In2Al5Ga3N10 (Pm)

In2Al5Ga3N10 was modelled from InAl4N5 (R-3m; itself made from AlN by substitution) by replacing 37.5% of the Al by Ga in an ordered pattern.

Method
We optimised the atoms and lattice with plane-wave PBEsol in VASP, keeping the symmetry. We then ran the hybrid HSE06@PBE (GPAW) on the result.

Computing times, on virtual CPUs of a shared server
Method | k-points | One run
PBEsol (VASP) | 7×4×2 | not given
HSE06@PBE (GPAW) | 4×2×1 | 79 s on 4 CPUs
One run is the wall time to compute the 20-atom cell from scratch, at fixed geometry with those k-points, plus any analysis of its bands, orbitals and charges, which differs between methods.

The HSE06@PBE k-mesh misses a band edge, which was reached by a step of 0.57 eV along the PBEsol bands.

Structure
The crystal is monoclinic (Pm). Its primitive cell in POSCAR format:
In2Al5Ga3N10
1.0
-1.4923 2.5847 0
4.4791 2.586 -0.0009
1.495 0.8631 -12.2846
N Ga Al In
10 3 5 2
Direct
0.5 0.2018 0.8811
0 0.7118 0.8799
0.5 0.7991 0.1173
0 0.2881 0.1196
0.5 0.3971 0.3087
0 0.8967 0.3084
0 0.5046 0.5021
0.5 0.9936 0.5033
0.5 0.6083 0.6894
0 0.0987 0.6902
0 0.5963 0.2107
0 0.1978 0.4057
0 0.4047 0.7878
0.5 0.0956 0.2122
0.5 0.6986 0.4047
0.5 0.3016 0.5964
0 0.8011 0.5962
0.5 0.9041 0.7872
0 0.0004 0.9994
0.5 0.5001 0.9995

Stability
At 0 K, the machine-learned potential MACE-MPA-0+D3(BJ) finds no imaginary vibration in a supercell of 80 atoms. Its PBEsol energy of mixing from InAl4N5 and InGa4N5 in the R-3m structure is +16 meV/atom.

Properties
Method | Band gap (eV) | Formation energy (eV/atom) | Volume per atom (Å³)
PBEsol | 1.30 | −0.643 | 9.48
HSE06@PBE | 2.57 | n/a | n/a

In PBEsol the gap is indirect; the valence edge is mainly N p; the conduction edge is mainly Ga s and In s.